Relaxed structures: PtO2

Films of PtO2 with (100) faces were cut to different thicknesses. Each has the bulk's composition, and bare surfaces. The in-plane lattice was held at the bulk's, and all atoms relaxed.

PtO2 (Pnnm), relaxed in r2SCAN+D3(BJ):
{"group": "Pnnm", "cell": {"a": 4.494, "b": 4.52, "c": 3.141}, "sites": [["O", "4g", 0.141, 0.2388, 0.5], ["Pt", "2a", 0, 0, 0]]}

The (100) surface of PtO2 (Pnnm), 6.7 Å film, relaxed in r2SCAN:
9
Lattice="4.5303 0 0 0 3.1464 0 0 0 18.6891" pbc="T T F"
O 0.738 1.573 6.177
Pt 4.501 0 7.081
O 3.419 1.573 7.723
O 1.196 0 8.671
Pt 2.265 1.573 9.345
O 3.334 0 10.018
O 1.111 1.573 10.966
Pt 0.029 0 11.608
O 3.792 1.573 12.512

The (100) surface of PtO2 (Pnnm), 6.7 Å film, relaxed in PBEsol:
9
Lattice="4.5398 0 0 0 3.1452 0 0 0 18.6891" pbc="T T F"
O 0.648 1.573 6.158
Pt 4.458 0 7.072
O 3.402 1.573 7.72
O 1.209 0 8.687
Pt 2.27 1.573 9.345
O 3.331 0 10.003
O 1.138 1.573 10.969
Pt 0.082 0 11.617
O 3.892 1.573 12.531

The (100) surface of PtO2 (Pnnm), 6.7 Å film, relaxed in r2SCAN+D3(BJ):
9
Lattice="4.5199 0 0 0 3.1411 0 0 0 18.6891" pbc="T T F"
O 0.744 1.571 6.177
Pt 4.492 0 7.08
O 3.406 1.571 7.72
O 1.188 0 8.677
Pt 2.26 1.571 9.345
O 3.332 0 10.012
O 1.113 1.571 10.97
Pt 0.028 0 11.609
O 3.776 1.571 12.512

The (100) surface of PtO2 (Pnnm), 8.9 Å film, relaxed in r2SCAN:
12
Lattice="4.5303 0 0 0 3.1464 0 0 0 20.9206" pbc="T T F"
O 0.792 1.573 6.145
Pt 0.046 0 7.064
O 3.496 1.573 7.714
O 1.26 0 8.667
Pt 2.335 1.573 9.322
O 3.396 0 9.989
O 1.131 1.573 10.931
Pt 0.07 0 11.598
O 3.525 1.573 12.254
O 1.231 0 13.206
Pt 2.311 1.573 13.857
O 3.058 0 14.776

The (100) surface of PtO2 (Pnnm), 8.9 Å film, relaxed in PBEsol:
12
Lattice="4.5398 0 0 0 3.1452 0 0 0 20.9206" pbc="T T F"
O 0.744 1.573 6.156
Pt 0.025 0 7.081
O 3.505 1.573 7.728
O 1.287 0 8.687
Pt 2.354 1.573 9.339
O 3.435 0 9.975
O 1.165 1.573 10.945
Pt 0.085 0 11.582
O 3.557 1.573 12.233
O 1.235 0 13.192
Pt 2.295 1.573 13.84
O 3.014 0 14.764

The (100) surface of PtO2 (Pnnm), 8.9 Å film, relaxed in r2SCAN+D3(BJ):
12
Lattice="4.5199 0 0 0 3.1411 0 0 0 20.9206" pbc="T T F"
O 0.802 1.571 6.151
Pt 0.048 0 7.067
O 3.483 1.571 7.713
O 1.249 0 8.676
Pt 2.327 1.571 9.324
O 3.39 0 9.985
O 1.13 1.571 10.935
Pt 0.067 0 11.597
O 3.509 1.571 12.245
O 1.223 0 13.207
Pt 2.308 1.571 13.853
O 3.062 0 14.769

The (100) surface of PtO2 (Pnnm), 11.2 Å film, relaxed in r2SCAN:
15
Lattice="4.5303 0 0 0 3.1464 0 0 0 23.1521" pbc="T T F"
O 0.741 1.573 6.143
Pt 4.517 0 7.057
O 3.424 1.573 7.696
O 1.191 0 8.664
Pt 2.27 1.573 9.313
O 3.336 0 9.971
O 1.077 1.573 10.936
Pt 0 0 11.576
O 3.453 1.573 12.216
O 1.194 0 13.181
Pt 2.261 1.573 13.839
O 3.339 0 14.488
O 1.106 1.573 15.456
Pt 0.013 0 16.095
O 3.79 1.573 17.009

The (100) surface of PtO2 (Pnnm), 11.2 Å film, relaxed in PBEsol:
15
Lattice="4.5398 0 0 0 3.1452 0 0 0 23.1521" pbc="T T F"
O 0.671 1.573 6.166
Pt 4.482 0 7.084
O 3.408 1.573 7.717
O 1.196 0 8.695
Pt 2.268 1.573 9.339
O 3.352 0 9.97
O 1.092 1.573 10.964
Pt 0 0 11.576
O 3.448 1.573 12.188
O 1.188 0 13.182
Pt 2.271 1.573 13.813
O 3.344 0 14.457
O 1.132 1.573 15.435
Pt 0.058 0 16.068
O 3.869 1.573 16.986

The (100) surface of PtO2 (Pnnm), 11.2 Å film, relaxed in r2SCAN+D3(BJ):
15
Lattice="4.5199 0 0 0 3.1411 0 0 0 23.1521" pbc="T T F"
O 0.746 1.571 6.15
Pt 4.507 0 7.063
O 3.413 1.571 7.699
O 1.183 0 8.674
Pt 2.264 1.571 9.318
O 3.332 0 9.971
O 1.079 1.571 10.941
Pt 0 0 11.576
O 3.441 1.571 12.211
O 1.188 0 13.181
Pt 2.256 1.571 13.834
O 3.337 0 14.478
O 1.107 1.571 15.453
Pt 0.012 0 16.089
O 3.774 1.571 17.002

The (100) surface of PtO2 (Pnnm), 13.4 Å film, relaxed in r2SCAN:
18
Lattice="4.5303 0 0 0 3.1464 0 0 0 25.3836" pbc="T T F"
O 0.783 1.573 6.132
Pt 0.028 0 7.045
O 3.464 1.573 7.681
O 1.232 0 8.652
Pt 2.311 1.573 9.3
O 3.38 0 9.957
O 1.12 1.573 10.924
Pt 0.044 0 11.567
O 3.495 1.573 12.205
O 1.23 0 13.179
Pt 2.309 1.573 13.817
O 3.385 0 14.46
O 1.115 1.573 15.427
Pt 0.046 0 16.083
O 3.497 1.573 16.732
O 1.199 0 17.702
Pt 2.293 1.573 18.338
O 3.048 0 19.252

The (100) surface of PtO2 (Pnnm), 13.4 Å film, relaxed in PBEsol:
18
Lattice="4.5398 0 0 0 3.1452 0 0 0 25.3836" pbc="T T F"
O 0.727 1.573 6.165
Pt 4.538 0 7.084
O 3.464 1.573 7.715
O 1.253 0 8.696
Pt 2.325 1.573 9.339
O 3.411 0 9.966
O 1.15 1.573 10.965
Pt 0.057 0 11.578
O 3.504 1.573 12.188
O 1.234 0 13.195
Pt 2.327 1.573 13.806
O 3.42 0 14.418
O 1.141 1.573 15.417
Pt 0.055 0 16.045
O 3.523 1.573 16.687
O 1.194 0 17.668
Pt 2.268 1.573 18.3
O 2.997 0 19.218

The (100) surface of PtO2 (Pnnm), 13.4 Å film, relaxed in r2SCAN+D3(BJ):
18
Lattice="4.5199 0 0 0 3.1411 0 0 0 25.3836" pbc="T T F"
O 0.79 1.571 6.143
Pt 0.03 0 7.055
O 3.454 1.571 7.69
O 1.223 0 8.666
Pt 2.305 1.571 9.309
O 3.374 0 9.961
O 1.12 1.571 10.932
Pt 0.043 0 11.57
O 3.483 1.571 12.202
O 1.223 0 13.181
Pt 2.302 1.571 13.814
O 3.38 0 14.451
O 1.114 1.571 15.423
Pt 0.045 0 16.075
O 3.483 1.571 16.718
O 1.194 0 17.694
Pt 2.29 1.571 18.329
O 3.05 0 19.241
